Trigonal CsCaBiBr6 from first principles

CsCaBiBr6 was derived from CsCaBiBr6 (P312) by rearranging the Ca and Bi atoms into a pattern of space group P-31m.

The geometry is from HSE06 (VASP, 450 eV cutoff) under symmetry constraints. Values from r2SCAN (VASP) and the machine-learned potential PET-OMAD-S follow a separate relaxation.

Computing times, on virtual CPUs of a shared Intel Xeon server
Method | k-points | One run
HSE06 (VASP) | 2×2×1 | not given
r2SCAN (VASP) | 4×4×2 | not given
r2SCAN+rVV10 (VASP) | 4×4×2 | not given
TASK (GPAW) | 4×4×2 | 8.1 min on 8 CPUs
r2SCAN0 (VASP) | 2×2×1 | not given
PET-OMAD-S | n/a | under 1 s on 1 CPU
One run is the wall time to compute the 18-atom cell from scratch, at fixed geometry with those k-points, plus any analysis of its bands, orbitals and charges, which differs between methods. Semilocal runs correct the energies, forces and stresses of HSE06 (VASP) for a coarse k-mesh, and a single run's time leaves them out.

Spin-orbit coupling is left out of the properties listed below, though the crystal holds Bi. The formation energy's elemental references include the Br2 molecule. The HSE06 k-mesh is coarse, which can put its gap about 0.05 eV off.

data_CsCaBiBr6
_symmetry_space_group_name_H-M 'P-31m'
_symmetry_Int_Tables_number 162
_cell_length_a 7.657
_cell_length_b 7.657
_cell_length_c 15.176
_cell_angle_alpha 90
_cell_angle_beta 90
_cell_angle_gamma 120
loop_
_atom_site_label
_atom_site_fract_x
_atom_site_fract_y
_atom_site_fract_z
Ca1 0.3333 0.6667 0
Bi1 0.3333 0.6667 0.5
Br1 0 0.4222 0.1176
Br2 0 0.3792 0.6073
Cs1 0 0 0.1944

Property | HSE06 | r2SCAN | PET-OMAD-S
Band gap (eV) | 1.80 | 1.37 | n/a
Formation energy (eV/atom) | −1.551 | −1.680 | −1.513
Volume per atom (Å³) | 42.81 | 40.46 | 39.05
Bulk modulus (GPa) | n/a | n/a | 8
Harmonic-mean electron mass (m_e) | n/a | 1.108 | n/a

In HSE06 the valence edge is mainly Br p; the conduction edge is mainly Bi p and Br p. r2SCAN0 typically makes a semiconductor's gap 0.7 eV too wide. The hybrid r2SCAN0 in the program VASP disagrees on the band gap, giving 2.76 eV. Local-orbital WC in the program SIESTA disagrees on the band gap, giving 0.64 eV.

At 0 K, PET-OMAD-S finds a vibration that is very soft or unstable. In HSE06 another ordering, of space group P-31c, lies 71 meV/atom lower.